Relaxed structures: Ta3W2C5

Biaxial strain was applied to Ta3W2C5 in the (001) plane. Positive strain is tensile. The atoms and the rest of the lattice relaxed, so that the only stress is the imposed one.

Ta3W2C5 (I4/mmm), -1.6% biaxial strain in the (001) plane, relaxed in PBE (VASP):
{"group": "I4/mmm", "cell": {"a": 3.086, "c": 22.382}, "sites": [["C", "2a", 0, 0, 0], ["C", "4e", 0, 0, 0.2009], ["C", "4e", 0, 0, 0.4011], ["Ta", "2b", 0, 0, 0.5], ["Ta", "4e", 0, 0, 0.3027], ["W", "4e", 0, 0, 0.101]]}

Ta3W2C5 (I4/mmm), -0.8% biaxial strain in the (001) plane, relaxed in PBE (VASP):
{"group": "I4/mmm", "cell": {"a": 3.112, "c": 22.312}, "sites": [["C", "2a", 0, 0, 0], ["C", "4e", 0, 0, 0.2006], ["C", "4e", 0, 0, 0.4009], ["Ta", "2b", 0, 0, 0.5], ["Ta", "4e", 0, 0, 0.3024], ["W", "4e", 0, 0, 0.1007]]}

Ta3W2C5 (I4/mmm), +0.8% biaxial strain in the (001) plane, relaxed in PBE (VASP):
{"group": "I4/mmm", "cell": {"a": 3.162, "c": 22.171}, "sites": [["C", "2a", 0, 0, 0], ["C", "4e", 0, 0, 0.2001], ["C", "4e", 0, 0, 0.4007], ["Ta", "2b", 0, 0, 0.5], ["Ta", "4e", 0, 0, 0.3018], ["W", "4e", 0, 0, 0.1002]]}

Ta3W2C5 (I4/mmm), +1.6% biaxial strain in the (001) plane, relaxed in PBE (VASP):
{"group": "I4/mmm", "cell": {"a": 3.187, "c": 22.093}, "sites": [["C", "2a", 0, 0, 0], ["C", "4e", 0, 0, 0.1998], ["C", "4e", 0, 0, 0.4005], ["Ta", "2b", 0, 0, 0.5], ["Ta", "4e", 0, 0, 0.3014], ["W", "4e", 0, 0, 0.0999]]}

Ta3W2C5 (I4/mmm), +1.6% biaxial strain in the (001) plane, other dimensions held, relaxed in PBE (VASP):
{"group": "I4/mmm", "cell": {"a": 3.187, "c": 22.241}, "sites": [["C", "2a", 0, 0, 0], ["C", "4e", 0, 0, 0.2], ["C", "4e", 0, 0, 0.4006], ["Ta", "2b", 0, 0, 0.5], ["Ta", "4e", 0, 0, 0.3017], ["W", "4e", 0, 0, 0.1001]]}
